Relaxed structures from a DFT study of H on O's site in Ga2O3 (R-3c)

They can include metastable forms and reference structures, such as a clean host or a free molecule. Learned potentials proposed many of the starting structures, and made any amorphous part.

A periodic cell (Ga32HO47, charge +1), relaxed in r2SCAN:
80
Lattice="-4.9855 -8.6352 0 -9.971 0 0 -4.9855 -2.8784 -8.9624" pbc="T T T"
Ga -14.955 -8.625 -8.667
Ga -9.972 -8.637 -8.666
Ga -12.46 -4.319 -8.662
Ga -7.505 -4.336 -8.691
O -16.699 -8.758 -7.858
O -6.784 -2.751 -7.862
O -13.986 -10.066 -7.844
O -8.993 -10.103 -7.81
O -11.701 -8.775 -7.831
O -14.199 -7.051 -7.836
O -9.211 -7.073 -7.845
O -11.483 -5.761 -7.846
O -6.49 -5.736 -7.833
O -9.222 -4.453 -7.845
O -14.182 -4.408 -7.795
O -11.709 -2.747 -7.833
Ga -5.087 -2.874 -7.105
Ga -12.457 -7.196 -7.02
Ga -7.47 -7.188 -7.022
Ga -9.96 -2.881 -7.021
Ga -17.414 -10.056 -6.469
Ga -12.472 -10.064 -6.427
Ga -14.941 -5.754 -6.419
Ga -9.971 -5.763 -6.432
O -10.669 -10.254 -5.614
O -15.708 -10.208 -5.603
O -13.215 -8.5 -5.598
O -8.223 -8.532 -5.61
O -15.932 -7.19 -5.603
O -10.946 -7.205 -5.601
O -13.206 -5.865 -5.596
O -8.228 -5.896 -5.608
O -10.724 -4.191 -5.601
O -5.683 -4.143 -5.595
H -13.172 -2.881 -5.602
O -8.445 -2.88 -5.603
Ga -14.957 -8.632 -4.775
Ga -9.956 -8.641 -4.79
Ga -7.485 -4.331 -4.783
Ga -12.425 -4.34 -4.732
Ga -12.456 -7.206 -4.182
Ga -7.471 -7.196 -4.184
Ga -9.957 -2.879 -4.182
Ga -5.085 -2.884 -4.103
O -11.473 -8.657 -3.375
O -6.498 -8.634 -3.361
O -14.196 -7.317 -3.36
O -9.211 -7.34 -3.369
O -6.716 -5.614 -3.375
O -8.998 -4.33 -3.363
O -4.007 -4.289 -3.397
O -11.704 -3.011 -3.369
O -9.224 -1.302 -3.36
O -4.211 -1.349 -3.41
O -11.713 -5.635 -3.344
O -6.78 -3.003 -3.346
Ga -9.967 -5.768 -2.535
Ga -4.986 -5.756 -2.538
Ga -7.503 -1.42 -2.518
Ga -2.488 -1.441 -2.541
Ga -9.978 -8.638 -1.954
Ga -14.968 -8.629 -1.948
Ga -12.457 -4.321 -1.929
Ga -7.496 -4.315 -1.938
O -13.228 -8.762 -1.115
O -8.244 -8.776 -1.143
O -10.728 -7.072 -1.127
O -5.747 -7.069 -1.109
O -13.454 -5.758 -1.121
O -8.463 -5.756 -1.121
O -10.726 -4.449 -1.115
O -5.745 -4.449 -1.135
O -3.258 -2.758 -1.129
O -8.245 -2.741 -1.103
O -10.954 -1.438 -1.114
O -5.968 -1.442 -1.13
Ga -12.458 -7.197 -0.315
Ga -7.497 -7.199 -0.309
Ga -9.978 -2.879 -0.291
Ga -4.996 -2.886 -0.297

A periodic cell (Ga32HO47, charge -1), relaxed in r2SCAN:
80
Lattice="-4.9855 -8.6352 0 -9.971 0 0 -4.9855 -2.8784 -8.9624" pbc="T T T"
Ga -14.961 -8.642 -8.694
Ga -9.975 -8.623 -8.658
Ga -12.444 -4.323 -8.689
Ga -7.496 -4.335 -8.681
O -13.979 -10.075 -7.867
O -9.04 -10.088 -7.938
O -14.199 -7.069 -7.868
O -6.48 -5.752 -7.856
O -11.655 -2.751 -7.941
O -6.754 -2.756 -7.869
O -11.713 -8.785 -7.836
O -16.69 -8.73 -7.839
O -9.22 -7.051 -7.838
O -11.489 -5.756 -7.834
O -14.159 -4.412 -7.797
O -9.22 -4.443 -7.846
Ga -5.024 -2.846 -7.08
Ga -12.461 -7.215 -7.012
Ga -7.489 -7.144 -7.013
Ga -9.976 -2.875 -7.023
Ga -17.367 -9.934 -6.466
Ga -12.451 -10.096 -6.432
Ga -14.939 -5.769 -6.431
Ga -9.995 -5.731 -6.411
H -13.224 -2.429 -5.88
O -10.66 -10.25 -5.653
O -5.766 -4.209 -5.664
O -15.635 -10.171 -5.623
O -13.188 -8.546 -5.601
O -8.234 -8.4 -5.611
O -15.926 -7.194 -5.601
O -10.93 -7.212 -5.604
O -13.227 -5.995 -5.615
O -8.241 -5.848 -5.609
O -10.762 -4.155 -5.617
O -8.447 -2.884 -5.613
Ga -12.659 -4.205 -4.852
Ga -9.955 -8.676 -4.793
Ga -14.919 -8.628 -4.773
Ga -7.472 -4.303 -4.779
Ga -12.442 -7.178 -4.189
Ga -7.483 -7.199 -4.193
Ga -4.853 -3.044 -4.174
Ga -10.011 -2.897 -4.203
O -11.47 -8.659 -3.389
O -6.491 -8.646 -3.374
O -14.186 -7.368 -3.354
O -9.216 -7.334 -3.36
O -11.715 -5.627 -3.359
O -6.74 -5.647 -3.359
O -8.994 -4.319 -3.365
O -6.678 -3.041 -3.381
O -9.205 -1.343 -3.364
O -4.204 -1.33 -3.406
O -11.684 -2.989 -3.298
O -4.105 -4.416 -3.068
Ga -9.99 -5.764 -2.559
Ga -7.458 -1.475 -2.573
Ga -5.04 -5.86 -2.464
Ga -2.489 -1.445 -2.538
Ga -14.942 -8.681 -1.961
Ga -9.973 -8.65 -1.969
Ga -12.488 -4.357 -1.951
Ga -7.484 -4.332 -1.956
O -13.205 -8.807 -1.151
O -5.952 -1.478 -1.16
O -8.24 -8.78 -1.14
O -10.73 -7.081 -1.139
O -5.773 -7.117 -1.141
O -13.434 -5.801 -1.058
O -8.469 -5.769 -1.133
O -10.735 -4.467 -1.12
O -8.235 -2.765 -1.12
O -3.241 -2.754 -1.093
O -10.936 -1.441 -1.094
O -5.809 -4.48 -1.034
Ga -12.468 -7.237 -0.307
Ga -7.5 -7.207 -0.305
Ga -9.972 -2.901 -0.308
Ga -4.986 -2.904 -0.297

A periodic cell (Ga76HO113, charge +1), relaxed in r2SCAN:
190
Lattice="7.4783 10.0743 4.4812 12.4638 -1.4392 -4.4812 -4.9855 11.5135 -4.4812" pbc="T T T"
O 5.687 10.198 -7.856
O 8.255 8.546 -7.798
O 8.459 11.483 -7.809
Ga 7.382 10.08 -7.103
Ga 10.008 11.528 -6.468
Ga 7.494 7.198 -6.421
Ga 4.979 11.519 -6.423
O 9.216 4.462 -5.604
O 6.505 5.769 -5.601
O 11.481 5.761 -5.597
O 4.238 7.071 -5.608
O 9.225 7.099 -5.596
O 1.743 8.765 -5.603
O 6.785 8.812 -5.593
O 11.711 8.767 -5.6
O 4.019 10.074 -5.602
H 9.25 10.076 -5.601
O 6.785 11.337 -5.611
O 1.743 11.382 -5.602
O 11.71 11.383 -5.602
O 9.224 13.05 -5.607
O 4.238 13.077 -5.596
O 6.504 14.38 -5.601
O 11.481 14.387 -5.605
O 9.212 15.684 -5.6
Ga 7.479 4.32 -4.777
Ga 12.464 4.315 -4.777
Ga 0.005 8.636 -4.78
Ga 4.98 8.63 -4.782
Ga 2.492 12.953 -4.775
Ga 7.492 12.953 -4.783
Ga 12.47 12.957 -4.773
Ga 9.964 17.26 -4.779
Ga 10.011 8.621 -4.735
Ga 12.464 1.438 -4.186
Ga 4.988 5.757 -4.187
Ga 9.974 5.75 -4.183
Ga -2.484 10.074 -4.192
Ga 2.493 10.073 -4.185
Ga 12.482 10.08 -4.185
Ga 4.99 14.39 -4.184
Ga 9.98 14.389 -4.182
Ga 12.439 18.691 -4.209
Ga 7.384 10.072 -4.102
O 8.454 0.006 -3.36
O 8.239 3.011 -3.362
O 13.221 2.998 -3.359
O 5.97 4.322 -3.361
O 10.953 4.313 -3.362
O 3.253 5.628 -3.363
O 8.238 5.636 -3.363
O 13.218 5.622 -3.357
O 0.756 7.327 -3.361
O 5.75 7.34 -3.377
O 10.724 7.327 -3.35
O -1.51 8.641 -3.36
O 3.469 8.629 -3.363
O 13.441 8.634 -3.36
O 8.46 8.667 -3.396
O 0.758 9.944 -3.36
O 10.731 9.945 -3.369
O -1.734 11.644 -3.351
O 3.242 11.645 -3.358
O 8.255 11.607 -3.404
O 13.223 11.648 -3.361
O 5.976 12.934 -3.372
O 10.955 12.95 -3.361
O 0.978 12.956 -3.36
O 8.238 14.246 -3.363
O -1.741 14.26 -3.371
O 3.254 14.262 -3.359
O 13.224 14.269 -3.36
O 5.744 15.956 -3.36
O 10.732 15.96 -3.363
O 15.717 15.98 -3.358
O 8.459 17.262 -3.363
O 10.72 18.577 -3.364
O 10.734 1.296 -3.346
O 5.689 9.951 -3.348
O 13.455 17.29 -3.349
Ga 4.988 2.882 -2.538
Ga 9.972 2.879 -2.533
Ga 14.958 2.883 -2.54
Ga -2.483 7.2 -2.539
Ga 2.49 7.192 -2.536
Ga 7.481 7.196 -2.538
Ga 12.47 7.192 -2.527
Ga 0.017 11.51 -2.534
Ga 4.963 11.53 -2.514
Ga 9.98 11.516 -2.53
Ga 14.959 11.518 -2.533
Ga 2.497 15.831 -2.534
Ga 7.479 15.827 -2.534
Ga 12.468 15.834 -2.535
Ga 9.97 20.149 -2.54
Ga 4.992 -0.001 -1.947
Ga 2.493 4.317 -1.946
Ga 7.482 4.318 -1.945
Ga 12.461 4.314 -1.946
Ga 0.005 8.634 -1.95
Ga 4.971 8.63 -1.938
Ga 9.982 8.639 -1.924
Ga 14.951 8.635 -1.946
Ga 2.489 12.961 -1.944
Ga 7.474 12.956 -1.946
Ga 12.467 12.956 -1.943
Ga 17.45 12.96 -1.945
Ga 0.003 17.266 -1.949
Ga 4.989 17.272 -1.943
Ga 9.971 17.268 -1.949
O 4.236 1.566 -1.12
O 1.508 2.872 -1.111
O 6.502 2.878 -1.122
O -0.757 4.185 -1.117
O 4.23 4.184 -1.12
O 9.218 4.187 -1.12
O 1.735 5.883 -1.12
O 6.722 5.889 -1.124
O 11.707 5.884 -1.12
O 16.689 5.88 -1.125
O 4.004 7.191 -1.121
O 8.988 7.201 -1.13
O 13.976 7.191 -1.118
O 1.736 8.504 -1.12
O 6.725 8.51 -1.137
O 11.713 8.505 -1.118
O 16.688 8.502 -1.129
O 4.226 10.205 -1.112
O 9.214 10.204 -1.127
O 14.201 10.206 -1.12
O 1.515 11.515 -1.118
O 6.501 11.512 -1.13
O 11.483 11.511 -1.123
O 16.469 11.523 -1.118
O 4.228 12.828 -1.116
O 9.212 12.818 -1.131
O 14.202 12.827 -1.119
O 1.738 14.525 -1.118
O 6.721 14.521 -1.122
O 11.71 14.523 -1.121
O 4.006 15.837 -1.116
O 8.993 15.828 -1.122
O 1.736 17.142 -1.116
O 6.725 17.142 -1.119
O 4.226 18.845 -1.11
O 6.498 20.153 -1.118
Ga 2.503 1.435 -0.316
Ga 4.986 5.754 -0.296
Ga 9.971 5.756 -0.293
Ga 2.493 10.071 -0.291
Ga 7.478 10.075 -0.294
Ga 12.468 10.074 -0.292
Ga 17.432 10.078 -0.307
Ga 4.987 14.398 -0.292
Ga 9.972 14.39 -0.295
Ga 2.489 18.708 -0.296
Ga 4.992 2.881 0.29
Ga 2.49 7.194 0.296
Ga 7.478 7.195 0.293
Ga 12.466 7.193 0.301
Ga 4.982 11.515 0.302
Ga 9.973 11.514 0.297
Ga 14.952 11.518 0.298
Ga 2.498 15.838 0.298
Ga 7.481 15.833 0.296
O 5.744 4.448 1.12
O 3.474 5.756 1.119
O 8.462 5.759 1.12
O 5.743 7.069 1.119
O 10.725 7.067 1.122
O 3.246 8.763 1.12
O 8.233 8.766 1.118
O 13.219 8.765 1.122
O 5.97 10.075 1.119
O 10.95 10.074 1.121
O 3.246 11.387 1.122
O 8.234 11.383 1.121
O 13.218 11.385 1.121
O 5.741 13.082 1.122
O 10.726 13.082 1.12
O 3.476 14.399 1.124
O 8.46 14.39 1.121
O 5.745 15.704 1.123
Ga 4.984 8.636 1.938
Ga 9.97 8.636 1.944
Ga 7.476 12.952 1.946
Ga 7.477 10.073 2.531
O 6.501 8.637 3.37
O 9.213 9.945 3.367
O 6.723 11.636 3.375

A periodic cell (Ga32HO47, charge +1), relaxed in HSE06:
80
Lattice="-4.9855 -8.6352 0 -9.971 0 0 -4.9855 -2.8784 -8.9624" pbc="T T T"
Ga -14.954 -8.626 -8.665
Ga -9.973 -8.637 -8.666
Ga -12.462 -4.317 -8.659
Ga -7.504 -4.338 -8.69
O -16.699 -8.756 -7.859
O -6.782 -2.751 -7.864
O -13.983 -10.067 -7.845
O -8.992 -10.102 -7.811
O -11.702 -8.775 -7.83
O -14.197 -7.051 -7.835
O -9.212 -7.073 -7.845
O -11.484 -5.76 -7.845
O -6.488 -5.737 -7.834
O -9.222 -4.451 -7.846
O -14.183 -4.404 -7.794
O -11.707 -2.744 -7.837
Ga -5.09 -2.871 -7.107
Ga -12.456 -7.196 -7.019
Ga -7.471 -7.184 -7.023
Ga -9.961 -2.881 -7.021
Ga -17.408 -10.053 -6.473
Ga -12.472 -10.065 -6.424
Ga -14.938 -5.752 -6.416
Ga -9.97 -5.764 -6.431
O -10.668 -10.254 -5.611
O -15.704 -10.203 -5.607
O -13.214 -8.503 -5.599
O -8.221 -8.534 -5.612
O -15.93 -7.19 -5.605
O -10.944 -7.205 -5.6
O -13.204 -5.865 -5.595
O -8.227 -5.895 -5.608
O -10.721 -4.195 -5.601
O -5.685 -4.144 -5.595
H -13.192 -2.876 -5.601
O -8.444 -2.88 -5.603
Ga -14.956 -8.632 -4.775
Ga -9.953 -8.642 -4.79
Ga -7.486 -4.331 -4.783
Ga -12.422 -4.342 -4.733
Ga -12.457 -7.209 -4.183
Ga -7.471 -7.197 -4.185
Ga -9.96 -2.876 -4.185
Ga -5.09 -2.888 -4.099
O -11.474 -8.657 -3.373
O -6.498 -8.634 -3.362
O -14.195 -7.317 -3.359
O -9.209 -7.339 -3.368
O -6.718 -5.615 -3.375
O -8.998 -4.325 -3.361
O -4.005 -4.29 -3.397
O -11.703 -3.014 -3.368
O -4.215 -1.353 -3.411
O -9.222 -1.304 -3.36
O -11.716 -5.633 -3.346
O -6.781 -3.004 -3.341
Ga -9.968 -5.767 -2.539
Ga -4.987 -5.756 -2.539
Ga -7.504 -1.42 -2.514
Ga -2.491 -1.443 -2.547
Ga -9.978 -8.638 -1.953
Ga -14.968 -8.632 -1.947
Ga -12.456 -4.319 -1.922
Ga -7.496 -4.315 -1.933
O -13.228 -8.761 -1.116
O -8.245 -8.778 -1.144
O -10.727 -7.071 -1.13
O -5.747 -7.071 -1.11
O -13.453 -5.758 -1.121
O -8.463 -5.759 -1.122
O -10.725 -4.45 -1.113
O -5.745 -4.449 -1.136
O -3.259 -2.757 -1.128
O -8.247 -2.743 -1.099
O -10.955 -1.44 -1.115
O -5.968 -1.441 -1.128
Ga -12.456 -7.197 -0.32
Ga -7.496 -7.201 -0.312
Ga -9.979 -2.879 -0.292
Ga -4.998 -2.885 -0.297

A periodic cell (Ga32HO47, net moment 1 μB), relaxed in HSE06:
80
Lattice="-4.9855 -8.6352 0 -9.971 0 0 -4.9855 -2.8784 -8.9624" pbc="T T T"
Ga -14.952 -8.628 -8.666
Ga -9.974 -8.631 -8.671
Ga -12.462 -4.318 -8.662
Ga -7.5 -4.335 -8.684
O -16.693 -8.754 -7.86
O -6.776 -2.751 -7.858
O -13.988 -10.07 -7.844
O -8.991 -10.088 -7.827
O -11.703 -8.771 -7.83
O -14.198 -7.056 -7.835
O -9.21 -7.069 -7.845
O -11.485 -5.761 -7.847
O -6.492 -5.741 -7.833
O -14.181 -4.413 -7.799
O -9.219 -4.449 -7.845
O -11.706 -2.748 -7.838
Ga -5.074 -2.865 -7.103
Ga -12.459 -7.196 -7.019
Ga -7.471 -7.191 -7.024
Ga -9.962 -2.882 -7.02
Ga -17.423 -10.059 -6.475
Ga -12.471 -10.065 -6.422
Ga -14.941 -5.753 -6.417
Ga -9.968 -5.763 -6.432
O -15.715 -10.207 -5.606
O -10.674 -10.248 -5.603
O -13.22 -8.504 -5.598
O -8.225 -8.532 -5.611
O -15.93 -7.19 -5.602
O -10.944 -7.205 -5.601
O -13.208 -5.875 -5.597
O -8.226 -5.898 -5.607
O -10.714 -4.196 -5.602
O -5.69 -4.148 -5.592
H -13.167 -2.89 -5.61
O -8.447 -2.879 -5.6
Ga -14.96 -8.635 -4.776
Ga -9.956 -8.641 -4.789
Ga -7.488 -4.33 -4.782
Ga -12.424 -4.342 -4.738
Ga -12.459 -7.205 -4.183
Ga -7.471 -7.197 -4.186
Ga -9.961 -2.88 -4.182
Ga -5.09 -2.886 -4.1
O -11.476 -8.654 -3.371
O -6.501 -8.633 -3.364
O -14.197 -7.317 -3.36
O -9.209 -7.339 -3.369
O -6.72 -5.618 -3.372
O -9 -4.33 -3.362
O -4.013 -4.289 -3.392
O -11.699 -3.007 -3.359
O -4.212 -1.352 -3.407
O -9.226 -1.303 -3.362
O -11.712 -5.638 -3.345
O -6.781 -3.002 -3.342
Ga -9.968 -5.768 -2.537
Ga -4.987 -5.755 -2.54
Ga -7.504 -1.422 -2.519
Ga -2.488 -1.441 -2.542
Ga -9.977 -8.638 -1.953
Ga -14.967 -8.629 -1.946
Ga -12.455 -4.317 -1.93
Ga -7.496 -4.318 -1.934
O -13.226 -8.762 -1.117
O -8.246 -8.774 -1.142
O -10.728 -7.073 -1.129
O -5.751 -7.069 -1.115
O -13.449 -5.753 -1.128
O -8.46 -5.761 -1.12
O -10.724 -4.449 -1.113
O -5.747 -4.445 -1.134
O -3.258 -2.755 -1.125
O -8.245 -2.745 -1.104
O -10.951 -1.435 -1.111
O -5.965 -1.441 -1.129
Ga -12.459 -7.192 -0.318
Ga -7.495 -7.202 -0.307
Ga -9.976 -2.879 -0.291
Ga -4.995 -2.884 -0.296

A periodic cell (Ga32HO47, charge -1), relaxed in HSE06:
80
Lattice="-4.9855 -8.6352 0 -9.971 0 0 -4.9855 -2.8784 -8.9624" pbc="T T T"
Ga -14.962 -8.641 -8.691
Ga -9.974 -8.618 -8.657
Ga -12.448 -4.325 -8.681
Ga -7.497 -4.336 -8.682
O -9.049 -10.083 -7.955
O -13.982 -10.075 -7.867
O -14.204 -7.065 -7.869
O -6.481 -5.746 -7.854
O -11.657 -2.754 -7.94
O -6.755 -2.756 -7.872
O -11.714 -8.782 -7.836
O -16.688 -8.723 -7.83
O -9.217 -7.047 -7.837
O -11.489 -5.753 -7.829
O -14.155 -4.402 -7.785
O -9.219 -4.443 -7.846
Ga -5.022 -2.831 -7.096
Ga -12.465 -7.213 -7.019
Ga -7.489 -7.129 -7.013
Ga -9.974 -2.878 -7.03
Ga -17.356 -9.913 -6.463
Ga -12.451 -10.092 -6.427
Ga -14.938 -5.759 -6.425
Ga -9.995 -5.736 -6.406
H -13.229 -2.387 -5.889
O -10.66 -10.251 -5.662
O -5.76 -4.206 -5.655
O -15.639 -10.174 -5.619
O -13.19 -8.549 -5.604
O -8.235 -8.394 -5.607
O -15.921 -7.188 -5.597
O -10.927 -7.216 -5.604
O -13.223 -5.999 -5.621
O -8.242 -5.842 -5.609
O -10.755 -4.156 -5.618
O -8.444 -2.881 -5.612
Ga -12.638 -4.215 -4.876
Ga -9.954 -8.685 -4.796
Ga -14.917 -8.628 -4.776
Ga -7.468 -4.298 -4.78
Ga -12.438 -7.178 -4.189
Ga -7.484 -7.2 -4.187
Ga -4.848 -3.061 -4.162
Ga -10.007 -2.899 -4.195
O -11.47 -8.663 -3.392
O -6.492 -8.652 -3.376
O -14.181 -7.374 -3.355
O -9.216 -7.335 -3.357
O -6.742 -5.651 -3.356
O -11.709 -5.634 -3.358
O -8.995 -4.322 -3.365
O -6.681 -3.042 -3.377
O -9.199 -1.348 -3.363
O -4.205 -1.341 -3.411
O -11.679 -2.986 -3.295
O -4.123 -4.417 -3.047
Ga -9.989 -5.766 -2.559
Ga -7.453 -1.477 -2.574
Ga -5.045 -5.871 -2.469
Ga -2.492 -1.447 -2.545
Ga -14.941 -8.693 -1.961
Ga -9.975 -8.649 -1.969
Ga -12.495 -4.364 -1.956
Ga -7.485 -4.333 -1.949
O -13.207 -8.812 -1.151
O -5.775 -7.124 -1.154
O -5.951 -1.476 -1.16
O -8.242 -8.781 -1.144
O -10.734 -7.085 -1.138
O -13.429 -5.804 -1.058
O -8.468 -5.771 -1.131
O -10.74 -4.47 -1.119
O -8.24 -2.767 -1.117
O -3.244 -2.755 -1.092
O -10.934 -1.444 -1.092
O -5.815 -4.478 -1.023
Ga -12.476 -7.243 -0.312
Ga -7.5 -7.209 -0.308
Ga -9.977 -2.905 -0.312
Ga -4.989 -2.901 -0.3

A periodic cell (Ga32HO47, charge +1), relaxed in DD-RSH-CAM:
80
Lattice="-4.9855 -8.6352 0 -9.971 0 0 -4.9855 -2.8784 -8.9624" pbc="T T T"
Ga -14.951 -8.624 -8.67
Ga -9.974 -8.635 -8.67
Ga -12.465 -4.314 -8.659
Ga -7.504 -4.336 -8.695
O -16.698 -8.75 -7.863
O -6.779 -2.749 -7.867
O -13.984 -10.067 -7.847
O -8.992 -10.098 -7.814
O -11.702 -8.774 -7.83
O -9.213 -7.07 -7.846
O -14.196 -7.049 -7.835
O -11.484 -5.758 -7.844
O -6.488 -5.735 -7.837
O -9.221 -4.451 -7.846
O -14.188 -4.402 -7.796
O -11.704 -2.738 -7.839
Ga -5.09 -2.868 -7.103
Ga -12.455 -7.196 -7.015
Ga -7.471 -7.177 -7.02
Ga -9.96 -2.883 -7.018
Ga -17.397 -10.032 -6.491
Ga -12.477 -10.064 -6.43
Ga -9.97 -5.764 -6.435
Ga -14.936 -5.748 -6.419
O -10.675 -10.254 -5.612
O -15.702 -10.201 -5.61
O -13.215 -8.504 -5.599
O -8.219 -8.528 -5.615
O -15.929 -7.189 -5.606
O -10.943 -7.207 -5.599
O -13.203 -5.871 -5.592
O -8.228 -5.895 -5.608
O -10.719 -4.197 -5.597
O -5.692 -4.145 -5.594
H -13.188 -2.878 -5.602
O -8.446 -2.88 -5.602
Ga -14.955 -8.631 -4.772
Ga -9.951 -8.647 -4.787
Ga -7.492 -4.332 -4.777
Ga -12.41 -4.363 -4.714
Ga -12.457 -7.217 -4.185
Ga -7.47 -7.197 -4.19
Ga -9.959 -2.875 -4.187
Ga -5.091 -2.89 -4.103
O -11.473 -8.658 -3.37
O -6.498 -8.636 -3.364
O -14.197 -7.319 -3.359
O -9.209 -7.341 -3.369
O -6.718 -5.616 -3.375
O -8.999 -4.325 -3.36
O -4.006 -4.294 -3.395
O -11.701 -3.017 -3.366
O -4.218 -1.353 -3.409
O -9.222 -1.303 -3.36
O -11.714 -5.64 -3.342
O -6.778 -3.005 -3.338
Ga -9.965 -5.769 -2.535
Ga -4.988 -5.758 -2.536
Ga -7.504 -1.422 -2.51
Ga -2.493 -1.445 -2.546
Ga -14.97 -8.633 -1.952
Ga -9.98 -8.637 -1.954
Ga -12.456 -4.319 -1.92
Ga -7.496 -4.314 -1.936
O -13.229 -8.763 -1.118
O -8.246 -8.778 -1.145
O -10.727 -7.07 -1.131
O -5.748 -7.071 -1.11
O -13.454 -5.758 -1.121
O -8.463 -5.759 -1.121
O -10.725 -4.451 -1.113
O -5.746 -4.449 -1.135
O -3.259 -2.758 -1.125
O -8.248 -2.742 -1.098
O -10.957 -1.441 -1.117
O -5.971 -1.44 -1.125
Ga -12.457 -7.198 -0.323
Ga -7.496 -7.203 -0.309
Ga -9.98 -2.88 -0.29
Ga -4.999 -2.884 -0.292

A periodic cell (Ga32HO47, charge -1), relaxed in DD-RSH-CAM:
80
Lattice="-4.9855 -8.6352 0 -9.971 0 0 -4.9855 -2.8784 -8.9624" pbc="T T T"
Ga -14.963 -8.642 -8.699
Ga -9.974 -8.613 -8.665
Ga -12.452 -4.324 -8.685
Ga -7.497 -4.334 -8.693
O -9.055 -10.079 -7.964
O -13.984 -10.076 -7.869
O -14.205 -7.066 -7.872
O -6.483 -5.744 -7.855
O -11.657 -2.754 -7.938
O -6.754 -2.755 -7.876
O -11.716 -8.781 -7.839
O -16.686 -8.721 -7.822
O -9.216 -7.044 -7.837
O -11.49 -5.75 -7.827
O -14.16 -4.399 -7.785
O -9.217 -4.442 -7.849
Ga -5.023 -2.823 -7.092
Ga -12.467 -7.216 -7.015
Ga -7.488 -7.122 -7.004
Ga -9.972 -2.88 -7.025
Ga -17.343 -9.899 -6.463
Ga -12.453 -10.093 -6.436
Ga -14.938 -5.756 -6.43
Ga -9.991 -5.74 -6.415
H -13.235 -2.363 -5.895
O -10.666 -10.245 -5.669
O -15.634 -10.171 -5.618
O -13.191 -8.553 -5.605
O -8.232 -8.387 -5.603
O -15.919 -7.187 -5.597
O -10.925 -7.217 -5.603
O -13.222 -6.012 -5.627
O -8.24 -5.842 -5.612
O -10.742 -4.159 -5.618
O -5.762 -4.211 -5.644
O -8.441 -2.881 -5.612
Ga -12.616 -4.233 -4.874
Ga -9.953 -8.688 -4.792
Ga -14.915 -8.626 -4.77
Ga -7.47 -4.3 -4.775
Ga -12.437 -7.187 -4.199
Ga -7.484 -7.2 -4.191
Ga -4.852 -3.07 -4.157
Ga -10.001 -2.896 -4.196
O -11.47 -8.666 -3.389
O -6.492 -8.653 -3.377
O -14.181 -7.376 -3.358
O -9.217 -7.335 -3.356
O -6.744 -5.654 -3.353
O -11.715 -5.636 -3.363
O -8.996 -4.323 -3.363
O -6.684 -3.045 -3.373
O -9.197 -1.346 -3.36
O -4.206 -1.344 -3.41
O -11.669 -2.985 -3.287
O -4.128 -4.416 -3.04
Ga -9.992 -5.766 -2.554
Ga -7.453 -1.477 -2.562
Ga -5.046 -5.873 -2.466
Ga -2.491 -1.449 -2.541
Ga -14.943 -8.692 -1.967
Ga -9.974 -8.649 -1.974
Ga -12.5 -4.364 -1.96
Ga -7.485 -4.335 -1.952
O -13.209 -8.812 -1.15
O -5.777 -7.121 -1.16
O -5.953 -1.475 -1.158
O -8.241 -8.779 -1.146
O -10.738 -7.086 -1.139
O -13.428 -5.805 -1.058
O -8.471 -5.772 -1.131
O -10.743 -4.473 -1.118
O -8.241 -2.771 -1.115
O -3.245 -2.753 -1.092
O -10.932 -1.445 -1.092
O -5.814 -4.476 -1.02
Ga -12.481 -7.246 -0.307
Ga -7.499 -7.209 -0.304
Ga -9.979 -2.909 -0.308
Ga -4.989 -2.898 -0.293

A periodic cell (Ga32HO47, net moment 1 μB), relaxed in DD-RSH-CAM:
80
Lattice="-4.9855 -8.6352 0 -9.971 0 0 -4.9855 -2.8784 -8.9624" pbc="T T T"
Ga -14.951 -8.626 -8.669
Ga -9.975 -8.63 -8.672
Ga -12.464 -4.315 -8.663
Ga -7.502 -4.334 -8.691
O -16.695 -8.75 -7.86
O -6.776 -2.748 -7.864
O -13.988 -10.07 -7.847
O -8.987 -10.089 -7.824
O -11.705 -8.772 -7.83
O -14.197 -7.053 -7.834
O -9.212 -7.067 -7.844
O -11.485 -5.758 -7.844
O -6.49 -5.737 -7.836
O -14.186 -4.41 -7.8
O -9.219 -4.448 -7.844
O -11.704 -2.741 -7.841
Ga -5.081 -2.865 -7.103
Ga -12.458 -7.196 -7.015
Ga -7.471 -7.18 -7.021
Ga -9.962 -2.884 -7.015
Ga -17.403 -10.041 -6.491
Ga -12.475 -10.065 -6.426
Ga -9.967 -5.766 -6.435
Ga -14.939 -5.749 -6.419
O -15.708 -10.202 -5.61
O -10.677 -10.249 -5.605
O -13.219 -8.505 -5.598
O -8.221 -8.531 -5.617
O -15.93 -7.19 -5.603
O -10.944 -7.205 -5.599
O -13.204 -5.877 -5.593
O -8.228 -5.898 -5.605
O -10.712 -4.201 -5.597
O -5.695 -4.15 -5.591
H -13.166 -2.89 -5.608
O -8.448 -2.88 -5.599
Ga -14.957 -8.633 -4.771
Ga -9.953 -8.645 -4.786
Ga -7.492 -4.333 -4.777
Ga -12.412 -4.358 -4.723
Ga -12.46 -7.216 -4.185
Ga -7.47 -7.197 -4.19
Ga -9.961 -2.876 -4.185
Ga -5.093 -2.89 -4.103
O -11.474 -8.656 -3.369
O -6.501 -8.636 -3.368
O -14.198 -7.318 -3.359
O -9.209 -7.341 -3.37
O -6.722 -5.618 -3.371
O -9 -4.328 -3.361
O -4.01 -4.292 -3.394
O -11.698 -3.015 -3.358
O -4.218 -1.355 -3.406
O -9.224 -1.302 -3.361
O -11.714 -5.638 -3.347
O -6.779 -3.004 -3.338
Ga -9.967 -5.769 -2.535
Ga -4.988 -5.756 -2.537
Ga -7.504 -1.422 -2.512
Ga -2.492 -1.444 -2.543
Ga -14.97 -8.631 -1.95
Ga -9.98 -8.638 -1.954
Ga -12.455 -4.315 -1.924
Ga -7.496 -4.316 -1.935
O -13.227 -8.764 -1.12
O -8.247 -8.776 -1.145
O -10.727 -7.071 -1.131
O -5.75 -7.07 -1.114
O -13.452 -5.753 -1.127
O -8.463 -5.76 -1.12
O -10.723 -4.451 -1.113
O -5.746 -4.446 -1.132
O -3.259 -2.754 -1.123
O -8.246 -2.744 -1.102
O -10.955 -1.437 -1.114
O -5.967 -1.44 -1.124
Ga -12.459 -7.193 -0.324
Ga -7.495 -7.203 -0.307
Ga -9.978 -2.879 -0.29
Ga -4.997 -2.882 -0.292
